Crystal record: Mn5HgTe6 (P3m1)

This crystal was built from Cd5HgTe6 (P3m1; itself made from CdTe by substitution) by replacing Cd by Mn.

Method
The geometry is from PBE (VASP, 500 eV cutoff) under symmetry constraints. Values from the machine-learned potential MACE-MPA-0 follow a separate relaxation.

Computing times, on virtual CPUs of a shared server
Method | k-points | One run
PBE (VASP) | 7×7×1 | 6.4 min on 8 CPUs
MACE-MPA-0 | n/a | under 1 s on 1 CPU
One run is the wall time to compute the 12-atom cell from scratch, at fixed geometry with those k-points, plus any analysis of its bands, orbitals and charges, which differs between methods.

The formation energy's elemental references include antiferromagnetic fcc Mn. The spins were started parallel, and another order may lie lower.

Properties
Property | Method and value
Formation energy (eV/atom) | PBE gives −0.079, MACE-MPA-0 gives −0.141
Spin moment per atom (μB) | PBE gives 2.08
Volume per atom (Å³) | PBE gives 33.07, MACE-MPA-0 gives 34.00
Bulk modulus (GPa) | MACE-MPA-0 gives 40

It has no band gap in PBE.

Stability
At 0 K, MACE-MPA-0 finds no imaginary vibration in a supercell of 48 atoms.

Structure
The crystal is trigonal (P3m1). Its primitive cell in extended XYZ format, in Å:
12
Lattice="2.2762 -3.9425 0 2.2762 3.9425 0 0 0 22.1083" pbc="T T T"
Mn 2.276 -1.314 22.06
Mn 2.276 1.314 3.568
Mn 2.276 1.314 11.12
Mn 2.276 -1.314 14.764
Mn 2.276 1.314 18.411
Te 2.276 -1.314 2.715
Te 2.276 1.314 6.304
Te 2.276 -1.314 10.281
Te 2.276 1.314 13.887
Te 2.276 -1.314 17.533
Te 2.276 1.314 21.179
Hg 2.276 -1.314 7.409

Mn has 4 Te at 2.74 to 2.77 Å; Hg has 4 Te at 2.85 to 2.87 Å.